BaSrH3NSe6 (P-62c)

BaSrH3NSe6 was derived from Ba2H3NO6 (P-62m) by replacing O by Se, then replacing 50% of the Ba by Sr in an ordered pattern.

Method
Our DFT code relaxed the cell in r2SCAN, with our DFT code's soft PAW datasets, plane waves to 500 eV, Gaussian smearing of 0.02 eV. That geometry also served for the hybrid HSE06@PBE (GPAW). A copy was also relaxed with PBE (our DFT code) and the machine-learned potential PET-MAD-S 1.6+D3(BJ).

Computing times, on virtual CPUs of a shared Intel Xeon (Granite Rapids) server
Method | k-points | One run
r2SCAN (our DFT code) | 3×3×3 | 82 s on 2 CPUs
r2SCAN (GPAW) | 3×3×3 | not given
PBE (our DFT code) | 3×3×3 | 92 s on 1 CPU
LAK (VASP) | 3×3×3 | not given
HSE06@PBE (GPAW) | 2×2×2 | not given
PET-MAD-S 1.6+D3(BJ) | n/a | under 1 s on 1 CPU
One run is the wall time to compute the 24-atom cell from scratch, at fixed geometry with those k-points, plus any analysis of its bands, orbitals and charges, which differs between methods.

Properties
Property | Method and value
Band gap (eV) | r2SCAN gives 0.26, HSE06@PBE gives 0.66, PBE gives 0.12
Formation energy (eV/atom) | r2SCAN gives −0.576, PBE gives −0.463, PET-MAD-S 1.6+D3(BJ) gives −0.588
Volume per atom (Å³) | r2SCAN gives 23.38, PBE gives 23.80, PET-MAD-S 1.6+D3(BJ) gives 22.58

Stability
At 0 K, PBE finds it unstable, with imaginary vibration at the zone centre (down to 54i cm⁻¹).

Structure
Hexagonal, P-62c (No. 190), with a = 8.485 Å, c = 9.001 Å
H 6g (0, 0.3032, 0)
N 2b (0, 0, 1/4)
Se 6h (0.2181, 0.2136, 1/4), 6g (0, 0.4768, 0)
Sr 2d (2/3, 1/3, 1/4)
Ba 2c (1/3, 2/3, 1/4)